YHTeSe (Pm)

This crystal was built from YHSe2 (P21/m) by replacing 50% of the Se by Te in an ordered pattern.

Structure relaxed by HSE06+D3 in the program VASP. Relaxed separately: r2SCAN+D3(BJ) (our DFT code) and the machine-learned potential PET-OMAD-S+D3(BJ).

Computing times, on virtual CPUs of a shared AMD EPYC server
Method | k-points | One run
HSE06+D3 (VASP) | 3×3×2 | not given
r2SCAN+D3(BJ) (our DFT code) | 5×6×3 | 79 s on 1 CPU
GLLB-SC (GPAW) | 5×6×3 | not given
DD-PBE0 (VASP) | 3×4×2 | not given
PET-OMAD-S+D3(BJ) | n/a | under 1 s on 1 CPU
One run is the wall time to compute the 8-atom cell from scratch, at fixed geometry with those k-points, plus any analysis of its bands, orbitals and charges, which differs between methods. One run of DD-PBE0 (VASP) leaves out the run for its permittivity. Semilocal runs correct the energies, forces and stresses of HSE06+D3 (VASP) for a coarse k-mesh, and a single run's time leaves them out.

Spin-orbit coupling is left out of the properties listed below, though the crystal holds Te. HSE06+D3 (VASP): In tests on layered crystals, this functional mostly had a layer's own lattice within 1%, but put the layers 2 to 3% too far apart. The HSE06+D3 k-mesh is coarse, which can put its gap about 0.1 eV off.

The crystal is monoclinic (Pm). Its primitive cell in extended XYZ format, in Å:
8
Lattice="5.8749 0 0.0339 0 4.2573 0 -0.2502 0 8.8347" pbc="T T T"
H -0.126 3.193 7.814
H 0.032 1.064 1.073
Te 4.264 3.193 3.309
Te 4.086 3.193 7.755
Se 1.313 1.064 5.297
Se 1.478 1.064 1.339
Y 1.328 3.193 3.311
Y 4.249 1.064 5.542

Property | Method and value
Band gap (eV) | HSE06+D3 gives 1.68, r2SCAN+D3(BJ) gives 1.23
Formation energy (eV/atom) | r2SCAN+D3(BJ) gives −1.146, PET-OMAD-S+D3(BJ) gives −0.936
Volume per atom (Å³) | HSE06+D3 gives 27.63, r2SCAN+D3(BJ) gives 27.03, PET-OMAD-S+D3(BJ) gives 24.22
Bulk modulus (GPa) | PET-OMAD-S+D3(BJ) gives 23

In HSE06+D3 the gap is indirect; the valence edge is mainly Te p. Local-orbital LDA in the program CP2K disagrees on the band gap, giving 0.40 eV. VdW-DF2 in the program VASP disagrees on the volume per atom, giving 29.76 Å³.

At 0 K, HSE06+D3 finds no imaginary vibration at the zone centre. Its HSE06+D3 energy of mixing from YHSe2 and YHTe2 in the P21/m structure is +24 meV/atom.